Relaxed structures: SrO2

Films of SrO2 with (010) faces were cut to different thicknesses. Each has the bulk's composition, and bare surfaces. The in-plane lattice was held at the bulk's, and all atoms relaxed.

The (010) surface of SrO2 (C2/c), 3.8 Å film, relaxed in HSE06:
12
Lattice="7.4279 0.0582 0 -3.367 6.3006 0 0 0 15.6225" pbc="T T F"
O 3.489 1.214 6.882
O 2.255 1.995 6.882
O -1.908 4.335 6.882
O 4.286 5.174 6.882
Sr 5.571 0.044 7.462
Sr 0.173 3.165 7.462
Sr 1.857 0.015 8.16
Sr 3.887 3.194 8.16
O -0.225 1.185 8.74
O 5.969 2.024 8.74
O 1.806 4.364 8.74
O 0.572 5.145 8.74

The (010) surface of SrO2 (C2/c), 3.8 Å film, relaxed in PBEsol:
12
Lattice="7.3538 -0.0007 0 -3.3827 6.3064 0 0 0 15.6225" pbc="T T F"
O 3.456 1.184 6.876
O 2.207 1.969 6.875
O -1.913 4.337 6.875
O 4.192 5.122 6.876
Sr 5.515 0 7.452
Sr 0.147 3.153 7.452
Sr 1.838 0 8.171
Sr 3.824 3.153 8.171
O -0.221 1.184 8.747
O 5.884 1.969 8.747
O 1.764 4.337 8.747
O 0.515 5.122 8.747

The (010) surface of SrO2 (C2/c), 3.8 Å film, relaxed in r2SCAN:
12
Lattice="7.4441 -0.0419 0 -3.4596 6.3585 0 0 0 15.6225" pbc="T T F"
O 3.487 1.174 6.884
O 2.228 1.964 6.884
O -1.965 4.374 6.884
O 4.22 5.122 6.884
Sr 5.583 -0.031 7.43
Sr 0.131 3.169 7.43
Sr 1.861 -0.01 8.192
Sr 3.853 3.148 8.192
O -0.235 1.195 8.738
O 5.95 1.943 8.738
O 1.757 4.353 8.738
O 0.498 5.143 8.738

The (010) surface of SrO2 (C2/c), 3.8 Å film, relaxed in r2SCAN+rVV10:
12
Lattice="7.4255 -0.1282 0 -3.5245 6.371 0 0 0 15.6225" pbc="T T F"
O 3.463 1.134 6.886
O 2.2 1.923 6.886
O -2.012 4.384 6.886
O 4.151 5.044 6.886
Sr 5.569 -0.096 7.406
Sr 0.094 3.153 7.406
Sr 1.856 -0.032 8.216
Sr 3.807 3.089 8.216
O -0.25 1.199 8.736
O 5.913 1.859 8.736
O 1.701 4.32 8.736
O 0.438 5.108 8.736

The (010) surface of SrO2 (C2/c), 5.7 Å film, relaxed in HSE06:
18
Lattice="7.4279 0.0582 0 -3.367 6.3006 0 0 0 17.5296" pbc="T T F"
Sr 5.571 0.044 6.639
O 3.48 1.136 7.012
O 4.295 5.252 7.012
O 2.251 1.91 7.136
O -1.904 4.42 7.136
Sr 0.173 3.165 7.367
O 6.005 1.613 8.327
O 1.77 4.775 8.327
Sr 3.887 3.194 8.684
Sr 1.857 0.015 8.846
O -0.261 1.596 9.202
O 0.608 4.734 9.202
Sr 5.571 0.044 10.163
O 3.493 1.298 10.393
O 4.281 5.089 10.393
O 2.265 2.072 10.518
O -1.918 4.257 10.518
Sr 0.173 3.165 10.891

The (010) surface of SrO2 (C2/c), 5.7 Å film, relaxed in PBEsol:
18
Lattice="7.3538 -0.0007 0 -3.3827 6.3064 0 0 0 17.5296" pbc="T T F"
Sr 5.515 0 6.651
O 3.449 1.107 7.018
O 4.199 5.199 7.018
O 2.214 1.884 7.144
O -1.919 4.422 7.144
Sr 0.147 3.153 7.372
O 5.898 1.568 8.335
O 1.75 4.738 8.335
Sr 3.824 3.153 8.692
Sr 1.838 0 8.838
O -0.235 1.585 9.195
O 0.529 4.721 9.195
Sr 5.515 0 10.157
O 3.449 1.268 10.385
O 4.199 5.037 10.385
O 2.213 2.046 10.511
O -1.919 4.26 10.511
Sr 0.147 3.153 10.878

The (010) surface of SrO2 (C2/c), 5.7 Å film, relaxed in r2SCAN:
18
Lattice="7.4441 -0.0419 0 -3.4596 6.3585 0 0 0 17.5296" pbc="T T F"
Sr 5.583 -0.031 6.637
O 3.483 1.094 7.019
O 4.224 5.202 7.019
O 2.232 1.883 7.126
O -1.97 4.455 7.126
Sr 0.131 3.169 7.355
O 5.967 1.546 8.337
O 1.74 4.75 8.337
Sr 3.853 3.148 8.692
Sr 1.861 -0.01 8.837
O -0.252 1.592 9.192
O 0.515 4.746 9.192
Sr 5.583 -0.031 10.175
O 3.482 1.254 10.404
O 4.224 5.041 10.404
O 2.231 2.044 10.511
O -1.969 4.294 10.511
Sr 0.131 3.169 10.892

The (010) surface of SrO2 (C2/c), 5.7 Å film, relaxed in r2SCAN+rVV10:
18
Lattice="7.4255 -0.1282 0 -3.5245 6.371 0 0 0 17.5296" pbc="T T F"
Sr 5.569 -0.096 6.647
O 3.462 1.054 7.022
O 4.152 5.125 7.022
O 2.208 1.846 7.114
O -2.02 4.461 7.114
Sr 0.094 3.153 7.34
O 5.92 1.476 8.352
O 1.694 4.703 8.352
Sr 3.807 3.089 8.698
Sr 1.856 -0.032 8.831
O -0.257 1.581 9.178
O 0.445 4.726 9.178
Sr 5.569 -0.096 10.19
O 3.455 1.211 10.415
O 4.159 4.967 10.415
O 2.201 2.003 10.508
O -2.013 4.304 10.508
Sr 0.094 3.153 10.883

The (010) surface of SrO2 (C2/c), 7.6 Å film, relaxed in HSE06:
24
Lattice="7.4279 0.0582 0 -3.367 6.3006 0 0 0 19.4368" pbc="T T F"
Sr 5.571 0.044 6.844
O 3.43 1.103 6.935
O 4.345 5.285 6.935
O 2.196 1.868 7.044
O -1.849 4.462 7.044
Sr 0.173 3.165 7.485
Sr 3.887 3.194 8.23
O 5.986 1.674 8.456
O 1.789 4.713 8.456
Sr 1.857 0.015 8.714
O -0.213 1.556 9.246
O 0.56 4.773 9.246
O 3.501 1.585 10.19
O 4.274 4.802 10.19
Sr 5.571 0.044 10.723
O 2.272 1.645 10.981
O -1.925 4.684 10.981
Sr 0.173 3.165 11.207
Sr 3.887 3.194 11.951
O 5.91 1.897 12.392
O 1.865 4.491 12.392
O -0.284 1.074 12.501
O 0.631 5.256 12.501
Sr 1.857 0.015 12.593

The (010) surface of SrO2 (C2/c), 7.6 Å film, relaxed in PBEsol:
24
Lattice="7.3538 -0.0007 0 -3.3827 6.3064 0 0 0 19.4368" pbc="T T F"
Sr 5.515 0 6.873
O 3.39 1.066 6.953
O 4.258 5.24 6.953
O 2.148 1.838 7.057
O -1.853 4.469 7.057
Sr 0.147 3.153 7.503
Sr 3.824 3.153 8.247
O 5.878 1.623 8.492
O 1.77 4.682 8.492
Sr 1.838 0 8.734
O -0.21 1.547 9.258
O 0.504 4.759 9.258
O 3.467 1.546 10.178
O 4.181 4.759 10.178
Sr 5.515 0 10.703
O 2.201 1.623 10.945
O -1.907 4.683 10.945
Sr 0.147 3.153 11.19
Sr 3.824 3.153 11.934
O 5.825 1.837 12.379
O 1.823 4.468 12.379
O -0.287 1.066 12.484
O 0.581 5.24 12.484
Sr 1.838 0 12.564

The (010) surface of SrO2 (C2/c), 7.6 Å film, relaxed in r2SCAN:
24
Lattice="7.4441 -0.0419 0 -3.4596 6.3585 0 0 0 19.4368" pbc="T T F"
Sr 5.583 -0.031 6.879
O 3.427 1.056 6.944
O 4.279 5.24 6.944
O 2.172 1.838 7.041
O -1.91 4.5 7.041
Sr 0.131 3.169 7.479
Sr 3.853 3.148 8.252
O 5.935 1.619 8.502
O 1.771 4.677 8.502
Sr 1.861 -0.01 8.721
O -0.216 1.54 9.234
O 0.478 4.797 9.234
O 3.507 1.52 10.203
O 4.2 4.776 10.203
Sr 5.583 -0.031 10.716
O 2.213 1.64 10.935
O -1.951 4.698 10.935
Sr 0.131 3.169 11.185
Sr 3.853 3.148 11.958
O 5.894 1.817 12.396
O 1.812 4.479 12.396
O -0.295 1.077 12.493
O 0.557 5.261 12.493
Sr 1.861 -0.01 12.558

The (010) surface of SrO2 (C2/c), 7.6 Å film, relaxed in r2SCAN+rVV10:
24
Lattice="7.4255 -0.1282 0 -3.5245 6.371 0 0 0 19.4368" pbc="T T F"
Sr 5.569 -0.096 6.927
O 3.409 1.019 6.957
O 2.15 1.803 7.041
O -1.962 4.504 7.041
O 4.205 5.16 6.957
Sr 0.094 3.153 7.466
Sr 3.807 3.089 8.287
O 5.88 1.566 8.543
O 1.734 4.613 8.543
Sr 1.856 -0.032 8.715
O -0.222 1.516 9.207
O 0.41 4.791 9.207
O 3.491 1.452 10.23
O 4.123 4.727 10.23
Sr 5.569 -0.096 10.722
O 2.167 1.63 10.894
O -1.978 4.677 10.894
Sr 0.094 3.153 11.149
Sr 3.807 3.089 11.971
O 5.863 1.739 12.396
O 1.751 4.44 12.396
Sr 1.856 -0.032 12.51
O -0.304 1.083 12.48
O 0.492 5.224 12.48
